Relaxed structures: LiO

In LiO, one Li atom in 16 (site 2 of 2) was replaced by Be, Mg or K. All runs used one cell of 32 atoms, in which the atoms and the lattice relaxed.

LiO (P63/mmc), relaxed in GAM (VASP):
{"group": "P6_3/mmc", "cell": {"a": 3.192, "c": 7.749}, "sites": [["Li", "2a", 0, 0, 0], ["Li", "2d", "1/3", "2/3", 0.75], ["O", "4f", "1/3", "2/3", 0.1515]]}

LiO (P63/mmc), relaxed in r2SCAN+D4 (our DFT code):
{"group": "P6_3/mmc", "cell": {"a": 3.102, "c": 7.57}, "sites": [["Li", "2a", 0, 0, 0], ["Li", "2c", "1/3", "2/3", 0.25], ["O", "4f", "1/3", "2/3", 0.6491]]}

LiO (P63/mmc), relaxed in PBEsol+D3 (SIESTA):
{"group": "P6_3/mmc", "cell": {"a": 3.107, "c": 7.464}, "sites": [["Li", "2a", 0, 0, 0], ["Li", "2d", "1/3", "2/3", 0.75], ["O", "4f", "1/3", "2/3", 0.1473]]}

Be substituting for Li (site 2 of 2) in LiO (P63/mmc), 1 in 16, spin-polarized, relaxed in r2SCAN (our DFT code):
32
Lattice="6.247 0 0.0332 -3.1235 5.281 -0.0166 0.041 0 7.8532" pbc="T T T"
Li 6.148 0.021 0.065
O -0.104 3.406 0.883
O 4.544 0.826 1.059
O 3.124 3.595 1.207
O 1.261 1.207 1.498
Li 3.134 1.808 1.972
Be 0.01 2.218 1.956
Li -1.476 4.372 1.954
Li 1.496 4.372 1.957
O 5.007 1.207 2.446
O 3.143 3.595 2.737
O 1.724 0.826 2.885
O 0.124 3.406 3.029
Li 0.12 0.021 3.88
Li 1.64 2.586 4
Li -1.517 2.679 3.971
Li -0.008 5.106 4.066
O 0.042 1.693 5.12
O 3.162 1.705 5.132
O -1.536 4.361 5.124
O 1.603 4.353 5.118
Li 1.582 0.847 5.907
Li 4.727 0.847 5.891
Li 0.031 3.446 5.882
Li 3.154 3.501 5.899
O 0.02 1.693 6.645
O -1.541 4.353 6.647
O 1.598 4.361 6.64
O 3.147 1.705 6.666
Li 0.07 5.106 7.698
Li 4.669 2.586 7.798
Li 1.578 2.679 7.794

Be substituting for Li (site 2 of 2) in LiO (P63/mmc), 1 in 16, spin-polarized, relaxed in PBEsol (our DFT code):
32
Lattice="6.2711 0 0.027 -3.1355 5.2958 -0.0135 0.0335 0 7.8283" pbc="T T T"
Li 6.178 0.027 0.082
O -0.102 3.412 0.855
O 4.563 0.821 1.055
O 3.14 3.607 1.203
O 1.261 1.223 1.498
Be 0.008 2.241 1.949
Li 1.483 4.364 1.941
Li 3.144 1.809 1.963
Li -1.466 4.364 1.958
O 5.026 1.223 2.428
O 3.148 3.607 2.723
O 1.725 0.821 2.871
O 0.118 3.412 3.044
Li 0.11 0.027 3.844
Li 1.643 2.591 3.982
Li -1.533 2.689 3.957
Li -0.014 5.115 4.053
O 0.037 1.694 5.108
O 3.168 1.712 5.113
O -1.551 4.376 5.111
O 1.603 4.368 5.101
Li 1.587 0.85 5.886
Li 4.734 0.85 5.868
Li 0.025 3.46 5.864
Li 3.161 3.515 5.877
O 0.013 1.694 6.62
O 3.153 1.712 6.641
O -1.553 4.368 6.626
O 1.601 4.376 6.616
Li 0.064 5.115 7.674
Li 4.678 2.591 7.772
Li 1.583 2.689 7.77

Be substituting for Li (site 2 of 2) in LiO (P63/mmc), 1 in 16, spin-polarized, relaxed in GAM (VASP):
32
Lattice="6.4377 0 0.0135 -3.2188 5.402 -0.0067 0.0164 0 8.0544" pbc="T T T"
Li 6.292 0.037 0.079
O -0.109 3.495 0.887
O 4.673 0.865 1.086
O 3.214 3.717 1.249
O 1.296 1.278 1.57
Li 3.223 1.875 2.013
Be 0.004 2.322 2.006
Li -1.524 4.495 1.99
Li 1.532 4.495 2.022
O 5.149 1.278 2.455
O 3.232 3.717 2.776
O 1.772 0.865 2.939
O 0.117 3.495 3.124
Li 0.154 0.037 3.946
Li 1.669 2.635 4.107
Li -1.575 2.747 4.074
Li -0.047 5.194 4.189
O 0.022 1.693 5.275
O 3.237 1.726 5.273
O -1.6 4.434 5.266
O 1.615 4.424 5.283
Li 4.846 0.84 6.011
Li 0.012 3.492 6.033
Li 3.231 3.574 6.04
Li 1.617 0.84 6.069
O 0.003 1.693 6.791
O 3.226 1.726 6.807
O -1.59 4.424 6.783
O 1.625 4.434 6.8
Li 0.071 5.194 7.877
Li 4.793 2.635 7.973
Li 1.599 2.747 7.992

Be substituting for Li (site 2 of 2) in LiO (P63/mmc), 1 in 16, spin-polarized, relaxed in r2SCAN+D4 (our DFT code):
32
Lattice="6.2241 0 0.0359 -3.1121 5.2658 -0.0179 0.0444 0 7.8242" pbc="T T T"
Li 6.13 0.02 0.065
O -0.103 3.396 0.879
O 4.528 0.821 1.057
O 3.113 3.581 1.202
O 1.259 1.196 1.487
Be 0.011 2.207 1.948
Li -1.47 4.358 1.946
Li 3.123 1.799 1.966
Li 1.492 4.358 1.95
O 4.988 1.196 2.446
O 3.133 3.581 2.731
O 1.718 0.821 2.876
O 0.125 3.396 3.018
Li 0.116 0.02 3.868
Li 1.636 2.58 3.986
Li -1.511 2.671 3.956
Li -0.003 5.095 4.047
O 0.044 1.692 5.098
O 3.153 1.702 5.112
O 1.602 4.343 5.095
O -1.528 4.351 5.104
Li 1.578 0.847 5.885
Li 4.712 0.847 5.872
Li 0.033 3.44 5.861
Li 3.145 3.492 5.879
O 0.023 1.692 6.623
O 3.137 1.702 6.645
O -1.535 4.343 6.626
O 1.595 4.351 6.617
Li 0.069 5.095 7.674
Li 4.655 2.58 7.771
Li 1.577 2.671 7.765

Be substituting for Li (site 2 of 2) in LiO (P63/mmc), 1 in 16, spin-polarized, relaxed in HSE06 (our DFT code):
32
Lattice="6.2711 0 0.0241 -3.1356 5.2869 -0.0121 0.0297 0 7.8717" pbc="T T T"
Li 6.148 0.028 0.065
O -0.108 3.424 0.9
O 4.561 0.841 1.074
O 3.132 3.617 1.223
O 1.259 1.231 1.52
Li 3.143 1.823 1.972
Be 0.007 2.229 1.96
Li -1.483 4.384 1.959
Li 1.498 4.384 1.961
O 5.027 1.231 2.425
O 3.153 3.617 2.721
O 1.725 0.841 2.87
O 0.122 3.424 3.02
Li 0.138 0.028 3.88
Li 1.636 2.584 4.01
Li -1.523 2.684 3.978
Li -0.029 5.1 4.093
O 0.03 1.678 5.148
O -1.547 4.351 5.146
O 3.165 1.697 5.158
O 1.589 4.344 5.155
Li 1.579 0.838 5.926
Li 4.737 0.838 5.89
Li 0.022 3.43 5.896
Li 3.158 3.499 5.908
O 0.015 1.678 6.644
O -1.544 4.344 6.637
O 1.592 4.351 6.646
O 3.151 1.697 6.659
Li 0.073 5.1 7.7
Li 4.68 2.584 7.807
Li 1.567 2.684 7.814

Mg substituting for Li (site 2 of 2) in LiO (P63/mmc), 1 in 16, spin-polarized, relaxed in r2SCAN (our DFT code):
{"group": "P-6m2", "cell": {"a": 6.219, "c": 7.81}, "sites": [["Li", "1f", "2/3", "1/3", 0.5], ["Li", "2h", "1/3", "2/3", 0.2516], ["Li", "3j", 0.0071, 0.5035, 0], ["Li", "3k", 0.1668, 0.3337, 0.5], ["Li", "6n", 0.3439, 0.172, 0.2573], ["Mg", "1a", 0, 0, 0], ["O", "2g", 0, 0, 0.4021], ["O", "2i", "2/3", "1/3", 0.0979], ["O", "6n", 0.1658, 0.3315, 0.1162], ["O", "6n", 0.5013, 0.0026, 0.4024]]}

Mg substituting for Li (site 2 of 2) in LiO (P63/mmc), 1 in 16, spin-polarized, relaxed in PBEsol (our DFT code):
{"group": "P-6m2", "cell": {"a": 6.242, "c": 7.767}, "sites": [["Li", "1f", "2/3", "1/3", 0.5], ["Li", "2h", "1/3", "2/3", 0.2514], ["Li", "3j", 0.0074, 0.5037, 0], ["Li", "3k", 0.1669, 0.3339, 0.5], ["Li", "6n", 0.3445, 0.1723, 0.2566], ["Mg", "1a", 0, 0, 0], ["O", "2g", 0, 0, 0.4019], ["O", "2i", "2/3", "1/3", 0.0979], ["O", "6n", 0.1659, 0.3318, 0.1168], ["O", "6n", 0.5013, 0.0026, 0.4022]]}

Mg substituting for Li (site 2 of 2) in LiO (P63/mmc), 1 in 16, spin-polarized, relaxed in GAM (VASP):
{"group": "P-6m2", "cell": {"a": 6.366, "c": 7.993}, "sites": [["Li", "1f", "2/3", "1/3", 0.5], ["Li", "2h", "1/3", "2/3", 0.2519], ["Li", "3j", 0.009, 0.5045, 0], ["Li", "3k", 0.1671, 0.3342, 0.5], ["Li", "6n", 0.3445, 0.1722, 0.2554], ["Mg", "1a", 0, 0, 0], ["O", "2g", 0, 0, 0.4056], ["O", "2i", "2/3", "1/3", 0.0953], ["O", "6n", 0.164, 0.3281, 0.1179], ["O", "6n", 0.5015, 0.003, 0.405]]}

Mg substituting for Li (site 2 of 2) in LiO (P63/mmc), 1 in 16, spin-polarized, relaxed in r2SCAN+D4 (our DFT code):
{"group": "P-6m2", "cell": {"a": 6.201, "c": 7.782}, "sites": [["Li", "1f", "2/3", "1/3", 0.5], ["Li", "2h", "1/3", "2/3", 0.2517], ["Li", "3j", 0.0072, 0.5036, 0], ["Li", "3k", 0.1668, 0.3337, 0.5], ["Li", "6n", 0.3441, 0.1721, 0.2574], ["Mg", "1a", 0, 0, 0], ["O", "2g", 0, 0, 0.4017], ["O", "2i", "2/3", "1/3", 0.0982], ["O", "6n", 0.1659, 0.3318, 0.1165], ["O", "6n", 0.5013, 0.0025, 0.4021]]}

Mg substituting for Li (site 2 of 2) in LiO (P63/mmc), 1 in 16, spin-polarized, relaxed in HSE06 (our DFT code):
{"group": "P-6m2", "cell": {"a": 6.233, "c": 7.835}, "sites": [["Li", "1f", "2/3", "1/3", 0.5], ["Li", "2h", "1/3", "2/3", 0.2512], ["Li", "3j", 0.0052, 0.5026, 0], ["Li", "3k", 0.1666, 0.3332, 0.5], ["Li", "6n", 0.3443, 0.1721, 0.2593], ["Mg", "1a", 0, 0, 0], ["O", "2g", 0, 0, 0.4041], ["O", "2i", "2/3", "1/3", 0.0957], ["O", "6n", 0.1659, 0.3317, 0.112], ["O", "6n", 0.5014, 0.0029, 0.4046]]}

K substituting for Li (site 2 of 2) in LiO (P63/mmc), 1 in 16, relaxed in r2SCAN (our DFT code):
{"group": "P-6m2", "cell": {"a": 6.568, "c": 7.609}, "sites": [["K", "1a", 0, 0, 0], ["Li", "1f", "2/3", "1/3", 0.5], ["Li", "2h", "1/3", "2/3", 0.2309], ["Li", "3j", 0.0031, 0.5016, 0], ["Li", "3k", 0.1696, 0.3393, 0.5], ["Li", "6n", 0.3525, 0.1763, 0.2599], ["O", "2g", 0, 0, 0.3991], ["O", "2i", "2/3", "1/3", 0.1005], ["O", "6n", 0.1904, 0.3808, 0.1006], ["O", "6n", 0.504, 0.008, 0.3996]]}

K substituting for Li (site 2 of 2) in LiO (P63/mmc), 1 in 16, relaxed in PBEsol (our DFT code):
{"group": "P-6m2", "cell": {"a": 6.577, "c": 7.578}, "sites": [["K", "1a", 0, 0, 0], ["Li", "1f", "2/3", "1/3", 0.5], ["Li", "2h", "1/3", "2/3", 0.2308], ["Li", "3j", 0.0024, 0.5012, 0], ["Li", "3k", 0.1696, 0.3391, 0.5], ["Li", "6n", 0.3522, 0.1761, 0.2599], ["O", "2g", 0, 0, 0.3992], ["O", "2i", "2/3", "1/3", 0.1006], ["O", "6n", 0.1898, 0.3797, 0.1005], ["O", "6n", 0.5039, 0.0078, 0.3995]]}

K substituting for Li (site 2 of 2) in LiO (P63/mmc), 1 in 16, relaxed in GAM (VASP):
{"group": "P-6m2", "cell": {"a": 6.735, "c": 7.796}, "sites": [["K", "1a", 0, 0, 0], ["Li", "1f", "2/3", "1/3", 0.5], ["Li", "2h", "1/3", "2/3", 0.223], ["Li", "3j", 0.0024, 0.5012, 0], ["Li", "3k", 0.1704, 0.3408, 0.5], ["Li", "6n", 0.3554, 0.1777, 0.2626], ["O", "2g", 0, 0, 0.4017], ["O", "2i", "2/3", "1/3", 0.0981], ["O", "6n", 0.1901, 0.3802, 0.098], ["O", "6n", 0.5053, 0.0106, 0.4021]]}

K substituting for Li (site 2 of 2) in LiO (P63/mmc), 1 in 16, relaxed in r2SCAN+D4 (our DFT code):
{"group": "P-6m2", "cell": {"a": 6.548, "c": 7.579}, "sites": [["K", "1a", 0, 0, 0], ["Li", "1f", "2/3", "1/3", 0.5], ["Li", "2h", "1/3", "2/3", 0.232], ["Li", "3j", 0.003, 0.5015, 0], ["Li", "3k", 0.1696, 0.3392, 0.5], ["Li", "6n", 0.3521, 0.176, 0.2596], ["O", "2g", 0, 0, 0.3988], ["O", "2i", "2/3", "1/3", 0.1009], ["O", "6n", 0.1904, 0.3807, 0.101], ["O", "6n", 0.5038, 0.0076, 0.3993]]}

K substituting for Li (site 2 of 2) in LiO (P63/mmc), 1 in 16, relaxed in HSE06 (our DFT code):
{"group": "P-6m2", "cell": {"a": 6.583, "c": 7.649}, "sites": [["K", "1a", 0, 0, 0], ["Li", "1f", "2/3", "1/3", 0.5], ["Li", "2h", "1/3", "2/3", 0.225], ["Li", "3j", 0.0027, 0.5013, 0], ["Li", "3k", 0.1699, 0.3397, 0.5], ["Li", "6n", 0.3552, 0.1776, 0.2618], ["O", "2g", 0, 0, 0.4018], ["O", "2i", "2/3", "1/3", 0.0979], ["O", "6n", 0.1905, 0.3809, 0.0979], ["O", "6n", 0.505, 0.0101, 0.4023]]}

K substituting for Li (site 2 of 2) in LiO (P63/mmc), 1 in 16, relaxed in PBEsol+D3 (SIESTA):
{"group": "P-6m2", "cell": {"a": 6.534, "c": 7.454}, "sites": [["K", "1a", 0, 0, 0], ["Li", "1f", "2/3", "1/3", 0.5], ["Li", "2h", "1/3", "2/3", 0.2385], ["Li", "3j", 0.0014, 0.5007, 0], ["Li", "3k", 0.1693, 0.3386, 0.5], ["Li", "6n", 0.3482, 0.1741, 0.2575], ["O", "2g", 0, 0, 0.397], ["O", "2i", "2/3", "1/3", 0.1029], ["O", "6n", 0.1894, 0.3788, 0.1031], ["O", "6n", 0.5026, 0.0053, 0.3971]]}
